Relaxed structures: TlFeF6

In TlFeF6, every F atom was replaced by H or Cl. Each began in the structure of TlFeF6, and the atoms and the lattice relaxed within its symmetry.

TlFeF6 (R-3), spin-polarized, relaxed in PBEsol (VASP):
{"group": "R-3", "cell": {"a": 5.248, "c": 14.294}, "sites": [["F", "18f", 0.0191, 0.3094, 0.5781], ["Fe", "3b", 0, 0, 0.5], ["Tl", "3a", 0, 0, 0]]}

TlFeF6 (R-3), spin-polarized, relaxed in MS0 (VASP):
{"group": "R-3", "cell": {"a": 5.245, "c": 14.35}, "sites": [["F", "18f", 0.0196, 0.7102, 0.5781], ["Fe", "3b", 0, 0, 0.5], ["Tl", "3a", 0, 0, 0]]}

TlFeH6 (R-3), spin-polarized, not the ground state, unstable to distortion according to a learned potential, relaxed in PBEsol (VASP):
{"group": "R-3", "cell": {"a": 4.467, "c": 11.519}, "sites": [["Fe", "3b", 0, 0, 0.5], ["H", "18f", 0.0036, 0.6229, 0.8955], ["Tl", "3a", 0, 0, 0]]}

TlFeH6 (R-3), spin-polarized, not the ground state, unstable to distortion according to a learned potential, relaxed in MS0 (VASP):
{"group": "R-3", "cell": {"a": 4.753, "c": 11.724}, "sites": [["Fe", "3b", 0, 0, 0.5], ["H", "18f", 0.0277, 0.393, 0.2381], ["Tl", "3a", 0, 0, 0]]}

TlFeCl6 (R-3), spin-polarized, relaxed in PBEsol (VASP):
{"group": "R-3", "cell": {"a": 6.175, "c": 16.872}, "sites": [["Cl", "18f", 0.0112, 0.3216, 0.4213], ["Fe", "3b", 0, 0, 0.5], ["Tl", "3a", 0, 0, 0]]}

TlFeCl6 (R-3), spin-polarized, relaxed in MS0 (VASP):
{"group": "R-3", "cell": {"a": 6.276, "c": 17.075}, "sites": [["Cl", "18f", 0.0039, 0.6878, 0.4209], ["Fe", "3b", 0, 0, 0.5], ["Tl", "3a", 0, 0, 0]]}
